Relaxed structures: MoReS4

Sheets with different numbers of (100) layers were taken from layered MoReS4, stacked as in the bulk. Indices refer to the conventional cell of the ordered crystal (Cc). On the hexagonal axes of the simpler crystal in which Mo and Re aren't told apart, (100) is of the type {0001}. Each sheet stands free in vacuum, and its atoms and in-plane lattice relaxed.

MoReS4 (Cc), relaxed in rev-vdW-DF2 (VASP):
{"group": "Cc", "cell": {"a": 12.79, "b": 6.339, "c": 5.451, "beta": 106.51}, "sites": [["Mo", "4a", 0.1255, 0.3859, 0.993], ["Re", "4a", 0.1253, 0.1439, 0.5091], ["S", "4a", 0.0015, 0.121, 0.0828], ["S", "4a", 0.2489, 0.1211, 0.2479], ["S", "4a", 0.2587, 0.377, 0.7563], ["S", "4a", 0.4921, 0.1229, 0.0789]]}

A sheet of MoReS4 (Cc), 1 layer, relaxed in r2SCAN+D3(BJ) (VASP):
12
Lattice="6.38 0 0 0 5.4516 0 0 0 16.2682" pbc="T T F"
S 5.6 0.44 6.518
S 0.78 3.166 6.518
S 2.438 0.474 6.65
S 3.942 3.199 6.65
Re 4.138 1.318 8.135
Mo 0.725 1.389 8.135
Re 2.242 4.044 8.135
Mo 5.655 4.115 8.135
S 2.438 0.474 9.62
S 3.942 3.199 9.62
S 5.6 0.44 9.752
S 0.78 3.166 9.752

A sheet of MoReS4 (Cc), 1 layer, relaxed in rev-vdW-DF2 (VASP):
12
Lattice="6.358 0 0 0 5.4225 0 0 0 16.2682" pbc="T T F"
S 5.583 0.437 6.489
S 0.775 3.149 6.489
S 2.426 0.473 6.631
S 3.932 3.184 6.631
Re 4.129 1.306 8.135
Mo 0.717 1.383 8.135
Re 2.229 4.017 8.135
Mo 5.641 4.094 8.135
S 2.426 0.473 9.638
S 3.932 3.184 9.638
S 5.583 0.437 9.78
S 0.775 3.149 9.78

A sheet of MoReS4 (Cc), 2 layers, relaxed in r2SCAN+D3(BJ) (VASP):
24
Lattice="6.3766 0 0 0 5.4589 0 0 0 22.398" pbc="T T F"
S 5.596 0.443 6.506
S 0.781 3.172 6.506
S 2.436 0.469 6.634
S 3.941 3.199 6.634
Re 4.128 1.322 8.12
Mo 0.73 1.392 8.116
Re 2.248 4.051 8.12
Mo 5.646 4.122 8.116
S 2.433 0.472 9.611
S 3.944 3.201 9.611
S 5.598 0.442 9.728
S 0.778 3.171 9.728
S 3.97 1.354 12.671
S 2.407 4.084 12.671
S 0.761 1.376 12.79
S 5.615 4.106 12.79
Re 5.444 2.226 14.279
Mo 2.46 2.304 14.282
Re 0.932 4.955 14.279
Mo 3.917 5.033 14.282
S 0.758 1.375 15.767
S 5.619 4.104 15.767
S 3.972 1.354 15.892
S 2.405 4.083 15.892

A sheet of MoReS4 (Cc), 2 layers, relaxed in rev-vdW-DF2 (VASP):
24
Lattice="6.3477 0 0 0 5.4361 0 0 0 22.398" pbc="T T F"
S 5.57 0.441 6.48
S 0.778 3.159 6.48
S 2.418 0.465 6.616
S 3.93 3.183 6.616
Re 4.107 1.31 8.122
Mo 0.721 1.389 8.116
Re 2.241 4.028 8.122
Mo 5.626 4.107 8.116
S 2.414 0.468 9.637
S 3.934 3.186 9.637
S 5.574 0.44 9.761
S 0.774 3.158 9.761
S 3.95 1.351 12.638
S 2.397 4.069 12.638
S 0.765 1.371 12.766
S 5.583 4.089 12.766
Re 5.419 2.211 14.277
Mo 2.455 2.301 14.281
Re 0.928 4.929 14.277
Mo 3.893 5.019 14.281
S 0.761 1.369 15.784
S 5.587 4.087 15.784
S 3.953 1.351 15.918
S 2.395 4.069 15.918
